Relaxed structures: Sc2PdCu

One point defect at a time was put into Sc2PdCu: Sc vacancy; Sc-on-Cu antisite. The perfect cell has 32 atoms. Its lattice was held, and the atoms relaxed.

Sc2PdCu (P4/mmm), relaxed in r2SCAN:
{"group": "P4/mmm", "cell": {"a": 3.264, "c": 6.542}, "sites": [["Cu", "1d", 0.5, 0.5, 0.5], ["Pd", "1c", 0.5, 0.5, 0], ["Sc", "2g", 0, 0, 0.2549]]}

Sc2PdCu (P4/mmm), relaxed in r2SCAN+SOC:
{"group": "P4/mmm", "cell": {"a": 3.262, "c": 6.549}, "sites": [["Cu", "1d", 0.5, 0.5, 0.5], ["Pd", "1c", 0.5, 0.5, 0], ["Sc", "2g", 0, 0, 0.2549]]}

A neutral Sc vacancy in Sc2PdCu (P4/mmm), 32-atom cell, relaxed in r2SCAN:
{"group": "I4mm", "cell": {"a": 9.232, "c": 13.084}, "sites": [["Cu", "8d", 0, 0.2512, 0.7471], ["Cu", "8d", 0, 0.266, 0.2567], ["Pd", "8d", 0, 0.2434, 0.5033], ["Pd", "8d", 0, 0.2595, 0.9929], ["Sc", "2a", 0, 0, 0.3591], ["Sc", "2a", 0, 0, 0.6286], ["Sc", "2a", 0, 0, 0.8821], ["Sc", "4b", 0, 0.5, 0.1261], ["Sc", "4b", 0, 0.5, 0.3748], ["Sc", "8c", 0.2385, 0.2385, 0.1271], ["Sc", "8c", 0.2499, 0.2499, 0.3733]]}

A neutral Sc vacancy in Sc2PdCu (P4/mmm), 32-atom cell, relaxed in PBEsol:
{"group": "I4mm", "cell": {"a": 9.156, "c": 12.973}, "sites": [["Cu", "8d", 0, 0.2507, 0.7472], ["Cu", "8d", 0, 0.2652, 0.2563], ["Pd", "8d", 0, 0.2432, 0.5032], ["Pd", "8d", 0, 0.2592, 0.9933], ["Sc", "2a", 0, 0, 0.3598], ["Sc", "2a", 0, 0, 0.6289], ["Sc", "2a", 0, 0, 0.8822], ["Sc", "4b", 0, 0.5, 0.1259], ["Sc", "4b", 0, 0.5, 0.3746], ["Sc", "8c", 0.2387, 0.2387, 0.1269], ["Sc", "8c", 0.2499, 0.2499, 0.3735]]}

A neutral Sc vacancy in Sc2PdCu (P4/mmm), 32-atom cell, relaxed in r2SCAN+SOC:
{"group": "I4mm", "cell": {"a": 9.227, "c": 13.098}, "sites": [["Cu", "8d", 0, 0.2512, 0.7471], ["Cu", "8d", 0, 0.2659, 0.2567], ["Pd", "8d", 0, 0.2436, 0.5034], ["Pd", "8d", 0, 0.2595, 0.9929], ["Sc", "2a", 0, 0, 0.3593], ["Sc", "2a", 0, 0, 0.6286], ["Sc", "2a", 0, 0, 0.882], ["Sc", "4b", 0, 0.5, 0.1261], ["Sc", "4b", 0, 0.5, 0.3748], ["Sc", "8c", 0.2384, 0.2384, 0.1271], ["Sc", "8c", 0.2499, 0.2499, 0.3733]]}

A neutral Sc-on-Cu antisite in Sc2PdCu (P4/mmm), 32-atom cell, relaxed in r2SCAN:
{"group": "I4/mmm", "cell": {"a": 9.232, "c": 13.084}, "sites": [["Cu", "2b", 0, 0, 0.5], ["Cu", "4c", 0, 0.5, 0], ["Cu", "8h", 0.2384, 0.2384, 0], ["Pd", "4d", 0, 0.5, 0.25], ["Pd", "4e", 0, 0, 0.2391], ["Pd", "8f", 0.25, 0.25, 0.25], ["Sc", "2a", 0, 0, 0], ["Sc", "16n", 0, 0.2449, 0.3791], ["Sc", "16n", 0, 0.2617, 0.128]]}

A neutral Sc-on-Cu antisite in Sc2PdCu (P4/mmm), 32-atom cell, relaxed in PBEsol:
{"group": "I4/mmm", "cell": {"a": 9.156, "c": 12.973}, "sites": [["Cu", "2b", 0, 0, 0.5], ["Cu", "4c", 0, 0.5, 0], ["Cu", "8h", 0.2402, 0.2402, 0], ["Pd", "4d", 0, 0.5, 0.25], ["Pd", "4e", 0, 0, 0.2413], ["Pd", "8f", 0.25, 0.25, 0.25], ["Sc", "2a", 0, 0, 0], ["Sc", "16n", 0, 0.2456, 0.3786], ["Sc", "16n", 0, 0.2606, 0.1274]]}

A neutral Sc-on-Cu antisite in Sc2PdCu (P4/mmm), 32-atom cell, relaxed in r2SCAN+SOC:
{"group": "I4/mmm", "cell": {"a": 9.227, "c": 13.098}, "sites": [["Cu", "2b", 0, 0, 0.5], ["Cu", "4c", 0, 0.5, 0], ["Cu", "8h", 0.2384, 0.2384, 0], ["Pd", "4d", 0, 0.5, 0.25], ["Pd", "4e", 0, 0, 0.2389], ["Pd", "8f", 0.25, 0.25, 0.25], ["Sc", "2a", 0, 0, 0], ["Sc", "16n", 0, 0.2449, 0.379], ["Sc", "16n", 0, 0.2617, 0.128]]}
